Relaxed structures: BaScAuS3

Films of BaScAuS3 with (010) faces were cut to different thicknesses. Each has the bulk's composition, and bare surfaces. Indices refer to the conventional cell of the ordered crystal (P21/m). The in-plane lattice was held at the bulk's, and all atoms relaxed.

The (010) surface of BaScAuS3 (P21/m), 3.9 Å film, relaxed in HSE06:
12
Lattice="9.1116 -0.0054 0 -2.4104 7.6851 0 0 0 14.9562" pbc="T T F"
S 1.804 4.66 5.799
Au 3.207 6.443 6.188
Ba 1.154 1.624 6.343
S 6.932 4.653 6.306
S 7.204 0.448 6.493
Sc -0.01 5.085 7.345
Sc 6.711 2.595 7.611
S -0.503 7.231 8.463
Ba 5.547 6.056 8.613
S -0.231 3.027 8.65
Au 3.494 1.237 8.768
S 4.897 3.02 9.157

The (010) surface of BaScAuS3 (P21/m), 3.9 Å film, relaxed in PBEsol:
12
Lattice="8.9914 -0.0001 0 -2.3742 7.5788 0 0 0 14.9562" pbc="T T F"
S 1.817 4.54 5.832
Au 3.169 6.331 6.242
Ba 1.14 1.56 6.349
S 6.859 4.639 6.317
S 7.109 0.446 6.454
Sc 0.021 5.006 7.379
Sc 6.596 2.573 7.578
S -0.492 7.133 8.502
S -0.242 2.94 8.64
Ba 5.477 6.019 8.607
Au 3.448 1.248 8.714
S 4.8 3.038 9.125

The (010) surface of BaScAuS3 (P21/m), 3.9 Å film, relaxed in r2SCAN:
12
Lattice="9.141 -0.0308 0 -2.4396 7.6984 0 0 0 14.9562" pbc="T T F"
S 1.82 4.656 5.843
Au 3.197 6.45 6.234
S 6.963 4.649 6.293
Ba 1.17 1.615 6.357
S 7.23 0.442 6.461
Sc -0.019 5.086 7.37
Sc 6.72 2.582 7.586
S -0.528 7.225 8.495
Ba 5.531 6.052 8.599
Au 3.504 1.218 8.722
S -0.261 3.019 8.664
S 4.882 3.012 9.113

The (010) surface of BaScAuS3 (P21/m), 5.9 Å film, relaxed in HSE06:
18
Lattice="9.1116 -0.0054 0 -2.4104 7.6851 0 0 0 16.9124" pbc="T T F"
S 1.477 6.553 6.016
Ba 1.744 1.222 6.369
S 6.786 4.041 6.454
S 7.802 0.642 6.567
Sc -0.297 5.109 6.864
Au 5.499 1.057 6.967
S 3.897 2.162 8.456
Sc 7.419 2.375 8.456
S 0.651 3.395 8.456
Ba 5.036 5.769 8.456
Au 1.683 6.628 8.456
S -1.219 6.771 8.456
Au 5.499 1.057 9.945
Sc -0.297 5.109 10.049
S 7.802 0.642 10.345
Ba 1.744 1.222 10.544
S 6.786 4.041 10.458
S 1.477 6.553 10.896

The (010) surface of BaScAuS3 (P21/m), 5.9 Å film, relaxed in PBEsol:
18
Lattice="8.9914 -0.0001 0 -2.3742 7.5788 0 0 0 16.9124" pbc="T T F"
S 1.493 6.504 6.032
Ba 1.726 1.228 6.391
S 6.68 3.977 6.47
S 7.716 0.611 6.575
Sc -0.283 5.042 6.873
Au 5.42 1.006 6.969
S 3.863 2.168 8.456
Sc 7.294 2.346 8.456
S 0.655 3.339 8.456
Ba 4.945 5.679 8.456
Au 1.645 6.545 8.456
S -1.221 6.691 8.456
Au 5.42 1.006 9.944
Sc -0.283 5.042 10.039
S 7.716 0.611 10.337
S 6.68 3.977 10.442
Ba 1.726 1.228 10.521
S 1.493 6.504 10.88

The (010) surface of BaScAuS3 (P21/m), 5.9 Å film, relaxed in r2SCAN:
18
Lattice="9.141 -0.0308 0 -2.4396 7.6984 0 0 0 16.9124" pbc="T T F"
S 1.482 6.559 6.018
Ba 1.74 1.226 6.354
S 6.808 4.02 6.444
S 7.805 0.598 6.557
Sc -0.303 5.119 6.872
Au 5.516 1.064 6.983
S 3.896 2.179 8.456
Sc 7.435 2.349 8.456
S 0.642 3.387 8.456
Ba 5.009 5.73 8.456
Au 1.688 6.623 8.456
S -1.253 6.785 8.456
Au 5.516 1.064 9.929
Sc -0.303 5.119 10.04
S 7.805 0.598 10.356
S 6.808 4.02 10.468
Ba 1.74 1.226 10.558
S 1.482 6.559 10.894

The (010) surface of BaScAuS3 (P21/m), 7.8 Å film, relaxed in HSE06:
24
Lattice="9.1116 -0.0054 0 -2.4104 7.6851 0 0 0 18.8686" pbc="T T F"
S 2.465 5.438 6.032
S -1.465 4.747 6.139
Au 4.838 0.056 6.232
Ba 1.882 2.321 6.349
S 8.334 1.044 6.38
S 4.872 2.271 7.031
Sc 0.39 5.605 7.381
Sc 7.402 2.822 7.642
Ba 5.302 6.098 7.62
S -0.415 7.634 8.511
Au 5.557 0.954 8.882
S 0.433 3.617 8.898
S 6.268 4.062 9.97
Au 1.144 6.725 9.986
S 7.117 0.046 10.357
Ba 1.399 1.582 11.248
Sc -0.701 4.858 11.226
Sc 6.312 2.075 11.488
S 1.829 5.409 11.837
Ba 4.819 5.359 12.52
S -1.633 6.635 12.488
Au 1.863 7.623 12.637
S 8.166 2.933 12.729
S 4.236 2.241 12.836

The (010) surface of BaScAuS3 (P21/m), 7.8 Å film, relaxed in PBEsol:
24
Lattice="8.9914 -0.0001 0 -2.3742 7.5788 0 0 0 18.8686" pbc="T T F"
S 2.404 5.372 6.023
S 7.462 4.612 6.148
Ba 1.773 2.285 6.339
Au 4.709 0.057 6.432
S 8.126 0.986 6.431
S 4.678 2.235 7.294
Sc 0.314 5.539 7.342
Sc 7.251 2.763 7.726
Ba 5.178 5.961 7.7
S -0.619 7.528 8.451
S 0.422 3.569 8.866
Au 5.552 0.891 9.04
Au 1.065 6.688 9.829
S 6.195 4.01 10.002
S 7.236 0.051 10.418
Sc -0.633 4.815 11.142
Ba 1.439 1.617 11.169
Sc 6.303 2.039 11.527
S 1.939 5.344 11.574
S -1.509 6.593 12.437
Au 1.908 7.522 12.436
Ba 4.845 5.293 12.529
S -0.845 2.967 12.721
S 4.213 2.207 12.846

The (010) surface of BaScAuS3 (P21/m), 7.8 Å film, relaxed in r2SCAN:
24
Lattice="9.141 -0.0308 0 -2.4396 7.6984 0 0 0 18.8686" pbc="T T F"
S 2.421 5.439 6.024
S 7.596 4.689 6.122
Ba 1.82 2.286 6.314
Au 4.793 0.028 6.368
S 8.261 1.008 6.362
S 4.788 2.232 7.21
Sc 0.322 5.596 7.348
Sc 7.373 2.788 7.66
Ba 5.272 6.065 7.659
S -0.585 7.614 8.461
S 0.402 3.601 8.862
Au 5.639 0.906 8.989
Au 1.063 6.761 9.879
S 6.299 4.066 10.007
S 7.287 0.054 10.407
Ba 1.43 1.603 11.21
Sc -0.671 4.879 11.209
Sc 6.38 2.072 11.521
S 1.913 5.436 11.659
S -1.56 6.66 12.507
Au 1.908 7.64 12.501
Ba 4.881 5.382 12.555
S -0.895 2.979 12.746
S 4.28 2.228 12.845

The (010) surface of BaScAuS3 (P21/m), 9.8 Å film, relaxed in HSE06:
30
Lattice="9.1116 -0.0054 0 -2.4104 7.6851 0 0 0 20.8247" pbc="T T F"
S 1.036 6.547 5.319
Au 3.08 7.457 5.994
Ba 1.742 1.257 6.308
S 6.68 4.241 6.446
S 7.617 0.678 6.495
Sc -0.314 5.217 6.876
S 4.29 1.989 8.173
Sc 7.014 2.426 8.198
S 0.389 3.41 8.341
Ba 5.085 5.984 8.385
S -0.918 6.865 8.603
Au 1.819 7.251 8.764
S 7.718 0.911 10.412
Au 5.33 1.575 10.412
Ba 1.943 1.787 10.412
S 6.652 4.158 10.412
Sc -0.186 5.165 10.412
S 2.373 5.555 10.412
Au 1.819 7.251 12.061
S -0.918 6.865 12.222
Ba 5.085 5.984 12.44
S 0.389 3.41 12.484
Sc 7.014 2.426 12.627
S 4.29 1.989 12.652
Sc -0.314 5.217 13.949
S 7.617 0.678 14.33
S 6.68 4.241 14.379
Ba 1.742 1.257 14.517
Au 3.08 7.457 14.831
S 1.036 6.547 15.506

The (010) surface of BaScAuS3 (P21/m), 9.8 Å film, relaxed in PBEsol:
30
Lattice="8.9914 -0.0001 0 -2.3742 7.5788 0 0 0 20.8247" pbc="T T F"
S 1.066 6.509 5.415
Au 3.04 7.432 6.188
Ba 1.727 1.293 6.385
S 6.577 4.187 6.486
S 7.578 0.676 6.562
Sc -0.31 5.156 6.924
S 4.24 2.015 8.252
Sc 6.905 2.389 8.259
S 0.389 3.369 8.379
Ba 4.993 5.872 8.422
S -0.915 6.811 8.634
Au 1.666 7.056 8.723
S 7.663 0.854 10.412
Au 5.29 1.326 10.412
Ba 1.959 1.8 10.412
S 6.577 4.079 10.412
Sc -0.153 5.104 10.412
S 2.391 5.443 10.412
Au 1.666 7.056 12.102
S -0.915 6.811 12.191
S 0.389 3.369 12.445
Ba 4.993 5.872 12.402
S 4.24 2.015 12.572
Sc 6.905 2.389 12.566
Sc -0.31 5.156 13.9
S 7.578 0.676 14.263
S 6.577 4.187 14.339
Ba 1.727 1.293 14.44
Au 3.04 7.432 14.637
S 1.066 6.509 15.41

The (010) surface of BaScAuS3 (P21/m), 9.8 Å film, relaxed in r2SCAN:
30
Lattice="9.141 -0.0308 0 -2.4396 7.6984 0 0 0 20.8247" pbc="T T F"
S 1.025 6.557 5.312
Au 3.05 7.451 6.046
Ba 1.74 1.271 6.299
S 6.703 4.219 6.426
S 7.633 0.645 6.496
Sc -0.324 5.229 6.882
S 4.291 2.017 8.179
Sc 7.028 2.399 8.191
S 0.38 3.415 8.341
Ba 5.064 5.934 8.373
S -0.949 6.883 8.6
Au 1.838 7.262 8.752
S 7.749 0.859 10.412
Au 5.384 1.528 10.412
Ba 1.954 1.788 10.412
S 6.662 4.134 10.412
Sc -0.22 5.188 10.412
S 2.354 5.566 10.412
Au 1.838 7.262 12.072
S -0.949 6.883 12.225
S 0.38 3.415 12.484
Ba 5.064 5.934 12.451
S 4.291 2.017 12.645
Sc 7.028 2.399 12.634
Sc -0.324 5.229 13.943
S 7.633 0.645 14.329
S 6.703 4.219 14.398
Ba 1.74 1.271 14.526
Au 3.05 7.451 14.779
S 1.025 6.557 15.513
